Relaxed structures: YCu6O8Cl

One point defect at a time was put into YCu6O8Cl: Cu vacancy; Y interstitial. The perfect cell has 32 atoms. Its lattice was held, and the atoms relaxed.

YCu6O8Cl (Fm-3m), relaxed in r2SCAN:
{"group": "Fm-3m", "cell": {"a": 9.171}, "sites": [["Cl", "4b", 0, 0, 0.5], ["Cu", "24d", 0, 0.25, 0.25], ["O", "32f", 0.145, 0.145, 0.145], ["Y", "4a", 0, 0, 0]]}

YCu6O8Cl (Fm-3m), relaxed in PBEsol:
{"group": "Fm-3m", "cell": {"a": 9.145}, "sites": [["Cl", "4b", 0, 0, 0.5], ["Cu", "24d", 0, 0.25, 0.25], ["O", "32f", 0.1448, 0.1448, 0.1448], ["Y", "4a", 0, 0, 0]]}

A neutral Cu vacancy in YCu6O8Cl (Fm-3m), 32-atom cell, relaxed in r2SCAN:
{"group": "Pmmm", "cell": {"a": 6.485, "b": 6.485, "c": 9.171}, "sites": [["Cl", "1c", 0, 0, 0.5], ["Cl", "1f", 0.5, 0.5, 0], ["Cu", "8A", 0.2469, 0.2453, 0.2534], ["Cu", "1b", 0.5, 0, 0], ["Cu", "1d", 0.5, 0, 0.5], ["Cu", "1g", 0, 0.5, 0.5], ["O", "4u", 0, 0.2653, 0.1625], ["O", "4v", 0.5, 0.2121, 0.355], ["O", "4w", 0.2944, 0, 0.1455], ["O", "4x", 0.2092, 0.5, 0.3544], ["Y", "1a", 0, 0, 0], ["Y", "1h", 0.5, 0.5, 0.5]]}

A neutral Cu vacancy in YCu6O8Cl (Fm-3m), 32-atom cell, relaxed in PBEsol:
{"group": "Pmmm", "cell": {"a": 6.467, "b": 6.467, "c": 9.145}, "sites": [["Cl", "1c", 0, 0, 0.5], ["Cl", "1f", 0.5, 0.5, 0], ["Cu", "8A", 0.2467, 0.2454, 0.2535], ["Cu", "1b", 0.5, 0, 0], ["Cu", "1d", 0.5, 0, 0.5], ["Cu", "1g", 0, 0.5, 0.5], ["O", "4u", 0, 0.2666, 0.1608], ["O", "4v", 0.5, 0.2126, 0.3551], ["O", "4w", 0.2934, 0, 0.1452], ["O", "4x", 0.2096, 0.5, 0.3548], ["Y", "1a", 0, 0, 0], ["Y", "1h", 0.5, 0.5, 0.5]]}

A neutral Y interstitial in YCu6O8Cl (Fm-3m), 32-atom cell, relaxed in r2SCAN:
33
Lattice="0 4.5855 -4.5855 0 4.5855 4.5855 9.171 0 0" pbc="T T T"
Y 9.121 4.555 -4.527
Cl 4.656 4.77 -4.228
O 7.749 3.271 -3.258
O 1.3 5.836 -3.171
O 7.806 5.907 -3.243
Cu 4.601 6.697 -2.438
Cu 2.244 4.446 -2.299
Cu 6.851 4.58 -2.286
Cu 9.114 6.821 -2.259
Cu 8.996 2.442 -2.15
O 3.234 5.797 -1.466
O 3.245 3.168 -1.299
O 5.915 3.227 -1.343
O 5.929 5.9 -1.333
O 7.794 7.811 -1.316
O 1.127 1.515 -1.151
Cl 8.997 4.586 -0.177
Cu 2.353 7.044 -0.243
Y 4.616 4.577 -0.072
Cu 6.852 2.258 -0.006
Cu 6.852 6.846 0.007
Cu 2.282 2.289 0.114
O 3.36 6.131 1.07
O 5.913 3.222 1.29
O 5.92 5.858 1.33
O 1.255 7.697 1.295
O 3.274 3.441 1.399
Y 1.636 4.969 1.692
Cu 4.604 6.899 2.246
Cu 6.837 4.528 2.295
Cu 3.98 4.194 3.042
O 1.205 3.369 3.157
O 7.752 5.842 3.277

A neutral Y interstitial in YCu6O8Cl (Fm-3m), 32-atom cell, relaxed in PBEsol:
33
Lattice="0 4.5726 -4.5726 0 4.5726 4.5726 9.1452 0 0" pbc="T T T"
Y 9.103 4.546 -4.511
Cl 4.624 4.756 -4.198
O 7.737 3.259 -3.256
O 1.3 5.834 -3.173
O 7.784 5.885 -3.237
Cu 4.585 6.685 -2.429
Cu 2.239 4.452 -2.29
Cu 6.828 4.559 -2.283
Cu 9.087 6.799 -2.249
Cu 8.985 2.434 -2.149
O 3.226 5.797 -1.443
O 3.235 3.174 -1.294
O 5.889 3.213 -1.338
O 5.909 5.88 -1.332
O 7.774 7.798 -1.309
O 1.138 1.49 -1.166
Cl 8.975 4.571 -0.208
Cu 2.346 7.026 -0.222
Y 4.602 4.566 -0.07
Cu 6.834 2.25 -0.008
Cu 6.833 6.826 0.005
Cu 2.283 2.279 0.1
O 3.331 6.086 1.085
O 5.895 3.216 1.282
O 5.895 5.845 1.322
O 1.261 7.7 1.296
O 3.271 3.426 1.397
Y 1.612 4.908 1.673
Cu 4.578 6.869 2.247
Cu 6.813 4.52 2.292
Cu 3.979 4.216 3.031
O 1.203 3.35 3.161
O 7.742 5.826 3.267
